Relaxed structures: Li2ZnTiH8

A uniaxial stress strained Li2ZnTiH8 along [001]. Positive strain is tensile. Indices refer to the conventional cell of the ordered crystal (P-1). The atoms and the rest of the lattice relaxed, so that the only stress is the imposed one.

Li2ZnTiH8 (P-1), -3% uniaxial strain along [001], relaxed in PBEsol (VASP):
{"group": "P-1", "cell": {"a": 5.295, "b": 5.735, "c": 7.027, "alpha": 72.79, "beta": 70.87, "gamma": 81.65}, "sites": [["H", "2i", 0.0389, 0.9169, 0.6181], ["H", "2i", 0.0665, 0.1282, 0.8132], ["H", "2i", 0.1516, 0.5, 0.306], ["H", "2i", 0.2142, 0.4988, 0.5641], ["H", "2i", 0.2462, 0.6757, 0.9022], ["H", "2i", 0.3123, 0.8121, 0.2972], ["H", "2i", 0.3497, 0.2223, 0.9987], ["H", "2i", 0.3666, 0.1747, 0.4735], ["Li", "2i", 0.4661, 0.4754, 0.7303], ["Li", "2i", 0.4725, 0.9588, 0.752], ["Ti", "2i", 0.0155, 0.2616, 0.5527], ["Zn", "2i", 0.0387, 0.184, 0.0992]]}

Li2ZnTiH8 (P-1), -1.5% uniaxial strain along [001], relaxed in PBEsol (VASP):
{"group": "P-1", "cell": {"a": 5.3, "b": 5.73, "c": 7.135, "alpha": 72.55, "beta": 70.31, "gamma": 81.38}, "sites": [["H", "2i", 0.0371, 0.9153, 0.6181], ["H", "2i", 0.064, 0.1304, 0.8096], ["H", "2i", 0.1538, 0.5004, 0.3077], ["H", "2i", 0.2139, 0.4978, 0.5628], ["H", "2i", 0.2447, 0.6777, 0.9007], ["H", "2i", 0.3143, 0.8114, 0.2998], ["H", "2i", 0.35, 0.2195, 0.9958], ["H", "2i", 0.3671, 0.1739, 0.4726], ["Li", "2i", 0.4624, 0.4761, 0.7296], ["Li", "2i", 0.4703, 0.9601, 0.75], ["Ti", "2i", 0.0151, 0.2614, 0.552], ["Zn", "2i", 0.0396, 0.1804, 0.1031]]}

Li2ZnTiH8 (P-1), +1.5% uniaxial strain along [001], relaxed in PBEsol (VASP):
{"group": "P-1", "cell": {"a": 5.31, "b": 5.715, "c": 7.353, "alpha": 72.3, "beta": 69.34, "gamma": 81.23}, "sites": [["H", "2i", 0.034, 0.9125, 0.618], ["H", "2i", 0.0617, 0.1348, 0.801], ["H", "2i", 0.1567, 0.5012, 0.3112], ["H", "2i", 0.2141, 0.4975, 0.5594], ["H", "2i", 0.2414, 0.6829, 0.8959], ["H", "2i", 0.3168, 0.8123, 0.3012], ["H", "2i", 0.3505, 0.2164, 0.9908], ["H", "2i", 0.3679, 0.174, 0.4718], ["Li", "2i", 0.4564, 0.4754, 0.7298], ["Li", "2i", 0.4643, 0.9648, 0.7413], ["Ti", "2i", 0.0146, 0.261, 0.5508], ["Zn", "2i", 0.0425, 0.1749, 0.1105]]}

Li2ZnTiH8 (P-1), +3% uniaxial strain along [001], relaxed in PBEsol (VASP):
{"group": "P-1", "cell": {"a": 5.322, "b": 5.696, "c": 7.444, "alpha": 101.47, "beta": 110.75, "gamma": 98.35}, "sites": [["H", "2i", 0.1304, 0.3103, 0.8896], ["H", "2i", 0.1448, 0.1385, 0.2029], ["H", "2i", 0.1583, 0.1761, 0.5257], ["H", "2i", 0.2285, 0.4993, 0.4415], ["H", "2i", 0.3376, 0.7826, 0.9869], ["H", "2i", 0.3502, 0.9121, 0.3816], ["H", "2i", 0.3813, 0.8153, 0.6992], ["H", "2i", 0.4717, 0.4988, 0.3131], ["Li", "2i", 0.1838, 0.0273, 0.727], ["Li", "2i", 0.1862, 0.5268, 0.7322], ["Ti", "2i", 0.4357, 0.2607, 0.4494], ["Zn", "2i", 0.1582, 0.8269, 0.1126]]}

Li2ZnTiH8 (P-1), +3% uniaxial strain along [001], other dimensions held, relaxed in PBEsol (VASP):
{"group": "P-1", "cell": {"a": 5.325, "b": 5.74, "c": 7.461, "alpha": 71.88, "beta": 69.27, "gamma": 80.94}, "sites": [["H", "2i", 0.0263, 0.9124, 0.6199], ["H", "2i", 0.0557, 0.1369, 0.7982], ["H", "2i", 0.1587, 0.5017, 0.3146], ["H", "2i", 0.2118, 0.4935, 0.5614], ["H", "2i", 0.2452, 0.6893, 0.8909], ["H", "2i", 0.3204, 0.8105, 0.3058], ["H", "2i", 0.346, 0.2171, 0.9883], ["H", "2i", 0.3643, 0.172, 0.4751], ["Li", "2i", 0.4536, 0.4746, 0.7324], ["Li", "2i", 0.4607, 0.9712, 0.7293], ["Ti", "2i", 0.0122, 0.2612, 0.5503], ["Zn", "2i", 0.0418, 0.1723, 0.1124]]}
